Computed properties of NaAlSiO4 (C2)

NaAlSiO4 was derived from AgAlSiO4 (I-4) by replacing Ag by Na, then rearranging the Al and Si atoms into a pattern of space group C2.

HSE06: hybrid DFT (VASP), gave the structure
r2SCAN: meta-GGA DFT (VASP), relaxed for itself
SevenNet-l3i5: machine-learned potential, relaxed for itself

Computing times, on virtual CPUs of a shared Intel Xeon server
Method | k-points | One run
HSE06 (VASP) | 3×3×3 | 10 min on 16 CPUs
r2SCAN (VASP) | 4×4×4 | 5 min on 2 CPUs
revTPSS (VASP) | 4×4×4 | 6.2 min on 2 CPUs
r2SCANh (VASP) | 2×2×2 | 4.5 min on 4 CPUs
HSE06+BSE (VASP) | 4×4×4 | 31 min on 16 CPUs
SevenNet-l3i5 | n/a | under 1 s on 1 CPU
One run is the wall time to compute the 21-atom cell from scratch, at fixed geometry with those k-points, plus any analysis of its bands, orbitals and charges, which differs between methods. Semilocal runs correct the energies, forces and stresses of HSE06 (VASP) for a coarse k-mesh, and a single run's time leaves them out. The time of a method with +BSE in its name includes its semilocal bands and screening, but not the run whose gap it borrows.

The HSE06 k-mesh is coarse, which can put its gap about 0.05 eV off.

Band gap (eV): HSE06 gives 5.89, r2SCAN gives 4.86
Formation energy (eV/atom): HSE06 gives −2.855, r2SCAN gives −2.975, SevenNet-l3i5 gives −2.714
Volume per atom (Å³): HSE06 gives 13.49, r2SCAN gives 13.28, SevenNet-l3i5 gives 13.82
Bulk modulus (GPa): SevenNet-l3i5 gives 53

In HSE06 the gap is direct in this ordered cell; the valence edge is mainly O p; the conduction edge is mainly O s and Na s. Excitons were added by the Bethe-Salpeter equation (HSE06+BSE, in VASP), on PBEsol bands moved rigidly to the gap of HSE06. A supercell's folded zone can make an indirect gap and its exciton count as direct. In tests, such excitons' binding energies lay up to 35% above those of published calculations. The ions are held still. In a polar crystal their screening weakens the real binding, at times severalfold if it is well under 1 eV. The equation's k-mesh and limited bands can put its refractive index 5% off, or 10% near the absorption edge. HSE06's gap is often 1 to 3 eV too narrow in a wide-gap crystal, and about 1 eV in a thin film, which puts the excitons too low by as much, and an index up to 15% too high. In HSE06+BSE, the lowest direct exciton's binding energy is 1.06 eV and the mean refractive index at 589 nm is 1.60. The binding energy counts from the smallest direct gap, and that exciton is dark or weak.

At 0 K, SevenNet-l3i5 finds no imaginary vibration at the zone centre. In HSE06 another ordering, of space group I-4, lies 41 meV/atom lower.

Monoclinic, C2 (No. 5), with a = 7.061 Å, b = 22.661 Å, c = 5.000 Å, β = 134.9°
O 4c (0.125, 0.1257, 0.858), 4c (0.362, 0.9562, 0.109), 4c (0.386, 0.2910, 0.139), 4c (0.240, 0.0453, 0.611), 4c (0.253, 0.3677, 0.634), 4c (0.262, 0.2109, 0.384)
Al 2a (0, 0.1671, 0), 2a (0, 0.5003, 0), 2b (0, 0.4158, 1/2)
Si 2a (0, 0.8311, 0), 2b (0, 0.0840, 1/2), 2b (0, 0.7502, 1/2)
Na 2a (0, 0.9989, 0), 2a (0, 0.3496, 0), 2a (0, 0.6595, 0)